Relaxed structures: AlN

A uniaxial stress strained AlN along [11-20]. Positive strain is tensile. The atoms and the rest of the lattice relaxed, so that the only stress is the imposed one.

AlN (P63/mmc), relaxed in revTPSS (VASP):
{"group": "P6_3/mmc", "cell": {"a": 2.842, "c": 4.87}, "sites": [["Al", "2a", 0, 0, 0], ["N", "2c", "1/3", "2/3", 0.25]]}

AlN (P63/mmc), -0.75% uniaxial strain along [11-20], relaxed in PBEsol (Quantum ESPRESSO):
{"group": "Cmcm", "cell": {"a": 2.817, "b": 4.925, "c": 4.859}, "sites": [["Al", "4a", 0, 0, 0], ["N", "4c", 0, 0.3338, 0.25]]}

AlN (P63/mmc), -0.75% uniaxial strain along [11-20], relaxed in PBE (VASP):
{"group": "Cmcm", "cell": {"a": 2.833, "b": 4.954, "c": 4.88}, "sites": [["Al", "4a", 0, 0, 0], ["N", "4c", 0, 0.3339, 0.25]]}

AlN (P63/mmc), -0.75% uniaxial strain along [11-20], relaxed in PBEsol+D3 (SIESTA):
{"group": "Cmcm", "cell": {"a": 2.812, "b": 4.916, "c": 4.859}, "sites": [["Al", "4a", 0, 0, 0], ["N", "4c", 0, 0.3337, 0.25]]}

AlN (P63/mmc), +0.75% uniaxial strain along [11-20], relaxed in PBEsol (Quantum ESPRESSO):
{"group": "Cmcm", "cell": {"a": 2.86, "b": 4.907, "c": 4.86}, "sites": [["Al", "4a", 0, 0, 0], ["N", "4c", 0, 0.3328, 0.75]]}

AlN (P63/mmc), +0.75% uniaxial strain along [11-20], relaxed in PBE (VASP):
{"group": "Cmcm", "cell": {"a": 2.876, "b": 4.935, "c": 4.882}, "sites": [["Al", "4a", 0, 0, 0], ["N", "4c", 0, 0.3327, 0.75]]}

AlN (P63/mmc), +0.75% uniaxial strain along [11-20], relaxed in PBEsol+D3 (SIESTA):
{"group": "Cmcm", "cell": {"a": 2.855, "b": 4.899, "c": 4.861}, "sites": [["Al", "4a", 0, 0, 0], ["N", "4c", 0, 0.333, 0.75]]}

AlN (P63/mmc), +1.5% uniaxial strain along [11-20], relaxed in PBEsol (Quantum ESPRESSO):
{"group": "Cmcm", "cell": {"a": 2.881, "b": 4.898, "c": 4.861}, "sites": [["Al", "4a", 0, 0, 0], ["N", "4c", 0, 0.3323, 0.75]]}

AlN (P63/mmc), +1.5% uniaxial strain along [11-20], relaxed in PBE (VASP):
{"group": "Cmcm", "cell": {"a": 2.898, "b": 4.926, "c": 4.882}, "sites": [["Al", "4a", 0, 0, 0], ["N", "4c", 0, 0.3321, 0.75]]}

AlN (P63/mmc), +1.5% uniaxial strain along [11-20], relaxed in revTPSS (VASP):
{"group": "Cmcm", "cell": {"a": 2.884, "b": 4.904, "c": 4.872}, "sites": [["Al", "4a", 0, 0, 0], ["N", "4c", 0, 0.3323, 0.75]]}

AlN (P63/mmc), +1.5% uniaxial strain along [11-20], relaxed in PBEsol+D3 (SIESTA):
{"group": "Cmcm", "cell": {"a": 2.876, "b": 4.891, "c": 4.862}, "sites": [["Al", "4a", 0, 0, 0], ["N", "4c", 0, 0.3326, 0.75]]}

AlN (P63/mmc), +1.5% uniaxial strain along [11-20], other dimensions held, relaxed in PBEsol (Quantum ESPRESSO):
{"group": "Cmcm", "cell": {"a": 2.881, "b": 4.916, "c": 4.86}, "sites": [["Al", "4a", 0, 0, 0], ["N", "4c", 0, 0.3325, 0.75]]}

AlN (P63/mmc), +1.5% uniaxial strain along [11-20], other dimensions held, relaxed in PBE (VASP):
{"group": "Cmcm", "cell": {"a": 2.898, "b": 4.945, "c": 4.881}, "sites": [["Al", "4a", 0, 0, 0], ["N", "4c", 0, 0.3323, 0.75]]}

AlN (P63/mmc), +1.5% uniaxial strain along [11-20], other dimensions held, relaxed in PBEsol+D3 (SIESTA):
{"group": "Cmcm", "cell": {"a": 2.876, "b": 4.908, "c": 4.86}, "sites": [["Al", "4a", 0, 0, 0], ["N", "4c", 0, 0.3328, 0.75]]}
